Crystal record: TaWRu2 (P4/mmm)

TaWRu2 was built from TiWRu2 (Pmmm; itself made from TaRu by substitution) by replacing Ti by Ta.

How was it computed?
The geometry is from PBEsol (420 eV cutoff) under symmetry constraints. Values from the machine-learned potential PET-OMat-S follow a separate relaxation.

Computing times, on virtual CPUs of a shared Intel Xeon (Granite Rapids) server
Method | k-points | One run
PBEsol | 12×12×5 | 33 s on 1 CPU
r2SCAN | 12×12×5 | 66 s on 1 CPU
PET-OMat-S | n/a | under 1 s on 1 CPU
One run is the wall time to compute the 4-atom cell from scratch, at fixed geometry with those k-points, plus any analysis of its bands, orbitals and charges, which differs between methods.

A machine-learned potential finds that this structure, once disturbed, distorts and gains at least 42 meV per atom. The density of states is a broadened average over interpolated bands, and can be 20% or more from the value at the Fermi level itself. The Fermi velocity is from interpolated bands, which at times puts it 10 to 20% too low.

Where are the atoms?
The crystal is tetragonal (P4/mmm). Its primitive cell in JSON:
{"lattice_angstrom": [[2.8757, 0.0, 0.0], [0.0, 2.8757, 0.0], [0.0, 0.0, 7.2791]], "species": ["Ta", "Ru", "Ru", "W"], "fractional": [[0.5, 0.5, 0.5], [0.0, 0.0, 0.7606], [0.0, 0.0, 0.2394], [0.5, 0.5, 0.0]]}

What does the calculation predict?
Property | PBEsol | PET-OMat-S
Formation energy (eV/atom) | −0.054 | −0.064
Volume per atom (Å³) | 15.05 | 15.57
Bulk modulus (GPa) | n/a | 257
Density of states at E_F (states/eV per atom) | 1.05 | n/a
Highest phonon at Γ (cm⁻¹) | 179 | 174
Mean Fermi velocity (10⁵ m/s) | 4.5 | n/a

It has no band gap in PBEsol, and the states at the Fermi level are mainly Ru d, Ta d and W d.

What is known of its stability?
At 0 K, PBEsol finds no imaginary vibration at the zone centre, though PET-OMat-S finds it unstable, with imaginary vibration in a supercell of 64 atoms (down to 100i cm⁻¹).